Relaxed structures: Ti3Fe4P4

In Ti3Fe4P4, one Ti atom in 9 (6-fold site) was replaced by V, Mn or Mo. All runs used one cell of 33 atoms, in which the atoms and the lattice relaxed.

Ti3Fe4P4 (Immm), relaxed in r2SCAN:
{"group": "Immm", "cell": {"a": 3.55, "b": 6.33, "c": 11.714}, "sites": [["Fe", "8l", 0, 0.3008, 0.3246], ["P", "4h", 0, 0.2054, 0.5], ["P", "4i", 0, 0, 0.2205], ["Ti", "2a", 0, 0, 0], ["Ti", "4j", 0, 0.5, 0.1191]]}

Ti3Fe4P4 (Immm), relaxed in PBEsol:
{"group": "Immm", "cell": {"a": 3.535, "b": 6.295, "c": 11.672}, "sites": [["Fe", "8l", 0, 0.3011, 0.3247], ["P", "4h", 0, 0.2031, 0.5], ["P", "4i", 0, 0, 0.2205], ["Ti", "2a", 0, 0, 0], ["Ti", "4j", 0, 0.5, 0.1185]]}

Ti3Fe4P4 (Immm), relaxed in HSE06:
{"group": "Immm", "cell": {"a": 3.531, "b": 6.272, "c": 11.635}, "sites": [["Fe", "8l", 0, 0.3005, 0.3248], ["P", "4h", 0, 0.2042, 0.5], ["P", "4i", 0, 0, 0.2194], ["Ti", "2a", 0, 0, 0], ["Ti", "4j", 0, 0.5, 0.1209]]}

V substituting for Ti (6-fold site) in Ti3Fe4P4 (Immm), 1 in 9, relaxed in r2SCAN:
{"group": "Immm", "cell": {"a": 6.309, "b": 10.645, "c": 11.692}, "sites": [["Fe", "8m", 0.1994, 0.5, 0.1754], ["Fe", "16o", 0.1988, 0.1668, 0.1752], ["P", "4f", 0.2045, 0, 0.5], ["P", "4i", 0, 0, 0.2181], ["P", "8l", 0, 0.3336, 0.2208], ["P", "8n", 0.2071, 0.3351, 0.5], ["Ti", "4g", 0, 0.3313, 0], ["Ti", "4j", 0, 0.5, 0.3813], ["Ti", "8l", 0, 0.1664, 0.381], ["V", "2a", 0, 0, 0]]}

V substituting for Ti (6-fold site) in Ti3Fe4P4 (Immm), 1 in 9, relaxed in PBEsol:
{"group": "Immm", "cell": {"a": 6.274, "b": 10.601, "c": 11.651}, "sites": [["Fe", "8m", 0.1991, 0.5, 0.1754], ["Fe", "16o", 0.1987, 0.1668, 0.1751], ["P", "4f", 0.2028, 0, 0.5], ["P", "4i", 0, 0, 0.2179], ["P", "8l", 0, 0.3335, 0.2207], ["P", "8n", 0.2047, 0.335, 0.5], ["Ti", "4g", 0, 0.3315, 0], ["Ti", "4j", 0, 0.5, 0.3816], ["Ti", "8l", 0, 0.1663, 0.3815], ["V", "2a", 0, 0, 0]]}

Mn substituting for Ti (6-fold site) in Ti3Fe4P4 (Immm), 1 in 9, spin-polarized, relaxed in r2SCAN (doubtful):
{"group": "Immm", "cell": {"a": 6.364, "b": 10.71, "c": 11.85}, "sites": [["Fe", "8m", 0.201, 0.5, 0.1759], ["Fe", "16o", 0.196, 0.1671, 0.175], ["Mn", "2a", 0, 0, 0], ["P", "4f", 0.207, 0, 0.5], ["P", "4i", 0, 0, 0.223], ["P", "8l", 0, 0.335, 0.2195], ["P", "8n", 0.203, 0.3324, 0.5], ["Ti", "4g", 0, 0.3363, 0], ["Ti", "4j", 0, 0.5, 0.3798], ["Ti", "8l", 0, 0.1663, 0.3818]]}

Mn substituting for Ti (6-fold site) in Ti3Fe4P4 (Immm), 1 in 9, spin-polarized, relaxed in PBEsol:
{"group": "Immm", "cell": {"a": 6.301, "b": 10.585, "c": 11.652}, "sites": [["Fe", "8m", 0.1995, 0.5, 0.1757], ["Fe", "16o", 0.1987, 0.1668, 0.175], ["Mn", "2a", 0, 0, 0], ["P", "4f", 0.2027, 0, 0.5], ["P", "4i", 0, 0, 0.2196], ["P", "8l", 0, 0.3338, 0.2203], ["P", "8n", 0.2038, 0.3349, 0.5], ["Ti", "4g", 0, 0.3342, 0], ["Ti", "4j", 0, 0.5, 0.3811], ["Ti", "8l", 0, 0.1666, 0.3818]]}

Mo substituting for Ti (6-fold site) in Ti3Fe4P4 (Immm), 1 in 9, relaxed in r2SCAN:
{"group": "Immm", "cell": {"a": 6.305, "b": 10.673, "c": 11.692}, "sites": [["Fe", "8m", 0.1993, 0.5, 0.1757], ["Fe", "16o", 0.1991, 0.167, 0.1749], ["Mo", "2a", 0, 0, 0], ["P", "4f", 0.2054, 0, 0.5], ["P", "4i", 0, 0, 0.2194], ["P", "8l", 0, 0.3336, 0.2208], ["P", "8n", 0.203, 0.3331, 0.5], ["Ti", "4g", 0, 0.3312, 0], ["Ti", "4j", 0, 0.5, 0.3813], ["Ti", "8l", 0, 0.1654, 0.3809]]}

Mo substituting for Ti (6-fold site) in Ti3Fe4P4 (Immm), 1 in 9, relaxed in PBEsol:
{"group": "Immm", "cell": {"a": 6.271, "b": 10.627, "c": 11.651}, "sites": [["Fe", "8m", 0.1988, 0.5, 0.1756], ["Fe", "16o", 0.199, 0.167, 0.1748], ["Mo", "2a", 0, 0, 0], ["P", "4f", 0.2036, 0, 0.5], ["P", "4i", 0, 0, 0.2191], ["P", "8l", 0, 0.3335, 0.2208], ["P", "8n", 0.2009, 0.3331, 0.5], ["Ti", "4g", 0, 0.3311, 0], ["Ti", "4j", 0, 0.5, 0.3818], ["Ti", "8l", 0, 0.1652, 0.3813]]}

Mo substituting for Ti (6-fold site) in Ti3Fe4P4 (Immm), 1 in 9, relaxed in HSE06:
{"group": "Immm", "cell": {"a": 6.247, "b": 10.622, "c": 11.599}, "sites": [["Fe", "8m", 0.1991, 0.5, 0.1758], ["Fe", "16o", 0.1986, 0.1672, 0.1746], ["Mo", "2a", 0, 0, 0], ["P", "4f", 0.2046, 0, 0.5], ["P", "4i", 0, 0, 0.2194], ["P", "8l", 0, 0.3337, 0.2198], ["P", "8n", 0.201, 0.3329, 0.5], ["Ti", "4g", 0, 0.3315, 0], ["Ti", "4j", 0, 0.5, 0.3805], ["Ti", "8l", 0, 0.1656, 0.3799]]}
